Computed properties of SiVN2F2 (Pm)

This crystal was derived from HfTiN2F2 (Pm; itself made from TiO2 by substitution) by replacing Ti by V, then replacing Hf by Si.

Our DFT code relaxed the cell in PBEsol, with our DFT code's soft PAW datasets, plane waves to 420 eV, Gaussian smearing of 0.1 eV. That geometry also served for local-orbital LDA+U (GPAW; U = 3.25 eV on V 3d). A copy was also relaxed with the machine-learned potential PET-OMat-S.

Computing times, on virtual CPUs of a shared Intel Xeon (Granite Rapids) server
Method | k-points | One run
PBEsol (our DFT code) | 8×12×8 | 2.2 min on 4 CPUs
LDA+U (GPAW) | 8×12×8 | not given
r2SCAN (our DFT code) | 8×12×8 | 3.6 min on 2 CPUs
HSE03 (our DFT code) | 5×7×5 | 4.9 min on 2 CPUs
PET-OMat-S | n/a | under 1 s on 1 CPU
One run is the wall time to compute the 6-atom cell from scratch, at fixed geometry with those k-points, plus any analysis of its bands, orbitals and charges, which differs between methods.

An atom moved by 1.3 Å as the cell relaxed, so its bonds may not be those that it was built with. Bulk SiVN2F2 was computed with parallel spins. At its relaxed geometry under PBEsol, the lower of two antiparallel starts ends within 15 meV per magnetic atom, so the true order is left open.

The crystal is monoclinic (Pm). Its primitive cell in fractional coordinates:
a, b, c = 5.292, 2.922, 5.073 Å; α, β, γ = 90°, 89.12°, 90°
N 0.263 0.5 0.8063
N 0.2121 0 0.2826
F 0.6959 0 0.592
F 0.8307 0.5 0.0856
V 0.3688 0 0.611
Si 0.1295 0.5 0.1226

V has 1 F at 1.73 and 3 N at 1.85 to 1.87 Å; Si has 1 F at 1.60 and 3 N at 1.73 to 1.74 Å.

Band gap (eV): PBEsol gives 0.00, LDA+U gives 1.38
Formation energy (eV/atom): PBEsol gives −1.742
Spin moment per atom (μB): PBEsol gives 0.17, LDA+U gives 0.17
Volume per atom (Å³): PBEsol gives 13.08, PET-OMat-S gives 13.95
Bulk modulus (GPa): PET-OMat-S gives 40

It has no band gap in PBEsol.

At 0 K, PET-OMat-S finds no imaginary vibration in a supercell of 24 atoms.